Relaxed structures: Sn6C5Ge

The amount of Ga in Sn6C5Ge was varied, by putting it in place of one Sn atom (site 3 of 6) in cells of 36 and 12 atoms. In each cell the atoms and the lattice relaxed.

Sn6C5Ge (P3m1), relaxed in optB88-vdW (CP2K):
{"group": "P3m1", "cell": {"a": 3.711, "c": 18.706}, "sites": [["C", "1a", 0, 0, 0.0095], ["C", "1a", 0, 0, 0.4803], ["C", "1b", "1/3", "2/3", 0.1663], ["C", "1c", "2/3", "1/3", 0.3232], ["C", "1c", "2/3", "1/3", 0.853], ["Ge", "1b", "1/3", "2/3", 0.6619], ["Sn", "1a", 0, 0, 0.3608], ["Sn", "1a", 0, 0, 0.891], ["Sn", "1b", "1/3", "2/3", 0.0478], ["Sn", "1b", "1/3", "2/3", 0.5181], ["Sn", "1c", "2/3", "1/3", 0.2043], ["Sn", "1c", "2/3", "1/3", 0.7339]]}

Ga substituting for Sn (site 3 of 6) in Sn6C5Ge (P3m1), 5.56% Ga, relaxed in r2SCAN+rVV10 (our DFT code):
{"group": "P31m", "cell": {"a": 6.269, "c": 18.37}, "sites": [["C", "1a", 0, 0, 0.167], ["C", "2b", "1/3", "2/3", 0.167], ["C", "3c", 0, 0.3326, 0.8523], ["C", "3c", 0, 0.3339, 0.3244], ["C", "3c", 0, 0.6664, 0.0094], ["C", "3c", 0, 0.679, 0.4828], ["Ga", "1a", 0, 0, 0.5097], ["Ge", "1a", 0, 0, 0.6504], ["Ge", "2b", "1/3", "2/3", 0.661], ["Sn", "1a", 0, 0, 0.0483], ["Sn", "2b", "1/3", "2/3", 0.0484], ["Sn", "2b", "1/3", "2/3", 0.5171], ["Sn", "3c", 0, 0.3221, 0.7336], ["Sn", "3c", 0, 0.3335, 0.2058], ["Sn", "3c", 0, 0.6662, 0.8908], ["Sn", "3c", 0, 0.6677, 0.3634]]}

Ga substituting for Sn (site 3 of 6) in Sn6C5Ge (P3m1), 5.56% Ga, relaxed in rVV10 (our DFT code):
{"group": "P31m", "cell": {"a": 6.377, "c": 18.765}, "sites": [["C", "1a", 0, 0, 0.1669], ["C", "2b", "1/3", "2/3", 0.1669], ["C", "3c", 0, 0.3327, 0.8533], ["C", "3c", 0, 0.3337, 0.3237], ["C", "3c", 0, 0.6664, 0.01], ["C", "3c", 0, 0.6795, 0.4818], ["Ga", "1a", 0, 0, 0.5072], ["Ge", "1a", 0, 0, 0.6498], ["Ge", "2b", "1/3", "2/3", 0.6612], ["Sn", "1a", 0, 0, 0.0487], ["Sn", "2b", "1/3", "2/3", 0.0489], ["Sn", "2b", "1/3", "2/3", 0.5161], ["Sn", "3c", 0, 0.3207, 0.7351], ["Sn", "3c", 0, 0.3335, 0.2055], ["Sn", "3c", 0, 0.6662, 0.8919], ["Sn", "3c", 0, 0.6674, 0.3624]]}

Ga substituting for Sn (site 3 of 6) in Sn6C5Ge (P3m1), 16.7% Ga, relaxed in r2SCAN+rVV10 (our DFT code):
12
Lattice="3.553 0 0 -1.7765 3.077 0 0 0 18.6411" pbc="T T T"
C 0 0 0.21
Sn 0 2.051 0.964
C 0 2.051 3.124
Sn 1.776 1.026 3.878
C 1.776 1.026 6.035
Sn 0 0 6.805
C 0 0 9.009
Ga 0 2.051 9.337
Ge 0 2.051 12.105
Sn 1.776 1.026 13.771
C 1.776 1.026 15.94
Sn 0 0 16.688

Ga substituting for Sn (site 3 of 6) in Sn6C5Ge (P3m1), 16.7% Ga, relaxed in rVV10 (our DFT code):
12
Lattice="3.6112 0 0 -1.8056 3.1274 0 0 0 19.0889" pbc="T T T"
C 0 0 0.237
Sn 0 2.085 0.999
C 0 2.085 3.197
Sn 1.806 1.042 3.958
C 1.806 1.042 6.154
Sn 0 0 6.931
C 0 0 9.186
Ga 0 2.085 9.498
Ge 0 2.085 12.412
Sn 1.806 1.042 14.155
C 1.806 1.042 16.366
Sn 0 0 17.124

Ga substituting for Sn (site 3 of 6) in Sn6C5Ge (P3m1), 16.7% Ga, relaxed in optB88-vdW (CP2K):
12
Lattice="3.6101 0 0 -1.8051 3.1265 0 0 0 19.0739" pbc="T T T"
C 0 0 0.239
Sn 0 2.084 0.998
C 0 2.084 3.193
Sn 1.805 1.042 3.95
C 1.805 1.042 6.143
Sn 0 0 6.916
C 0 0 9.172
Ga 0 2.084 9.489
Ge 0 2.084 12.413
Sn 1.805 1.042 14.146
C 1.805 1.042 16.364
Sn 0 0 17.115
